Computed properties of Sm6O6TeS2 (P-31m)

This crystal was derived from Sm2O2S (P-3m1) by replacing 33.3% of the S by Te in an ordered pattern.

How was it computed?
PBEsol: plane-wave DFT (VASP), gave the structure
SevenNet-0: machine-learned potential, relaxed for itself

Computing times, on virtual CPUs of a shared Intel Xeon server
Method | k-points | One run
PBEsol (VASP) | 5×6×6 | 16 min on 16 CPUs
r2SCAN (VASP) | 5×6×6 | 42 min on 16 CPUs
rMS-RPBEl (VASP) | 5×6×6 | 50 min on 16 CPUs
HSE06 (VASP) | 3×3×3 | 2.5 h on 16 CPUs
SevenNet-0 | n/a | under 1 s on 1 CPU
One run is the wall time to compute the 15-atom cell from scratch, at fixed geometry with those k-points, plus any analysis of its bands, orbitals and charges, which differs between methods.

The formation energy's elemental references include the S8 molecule. PBEsol: Without U the 4f levels lie too near the Fermi level. The spins were started parallel, and another order may lie lower.

Where are the atoms?
The crystal is trigonal (P-31m). Its primitive cell in POSCAR format:
Sm6O6TeS2
1.0
0 0 6.8639
0 6.7232 0
-5.8225 -3.3616 0
O Te S Sm
6 1 2 6
Direct
0.6258 0.3322 0
0.6258 0.6678 0.6678
0.6258 0 0.3322
0.3742 0 0.6678
0.3742 0.3322 0.3322
0.3742 0.6678 0
0 0 0
0 0.3333 0.6667
0 0.6667 0.3333
0.2901 0.3424 0
0.2901 0.6576 0.6576
0.2901 0 0.3424
0.7099 0 0.6576
0.7099 0.3424 0.3424
0.7099 0.6576 0

Sm has 4 O at 2.26 to 2.34, 2 S at 2.98 and 1 Te at 3.04 Å.

What does the calculation predict?
Property | Method and value
Formation energy (eV/atom) | PBEsol gives −2.787, SevenNet-0 gives −3.028
Spin moment per atom (μB) | PBEsol gives 2.00
Volume per atom (Å³) | PBEsol gives 17.91, SevenNet-0 gives 18.89
Bulk modulus (GPa) | SevenNet-0 gives 97

It has no band gap in PBEsol.

What is known of its stability?
At 0 K, SevenNet-0 finds no imaginary vibration at the zone centre.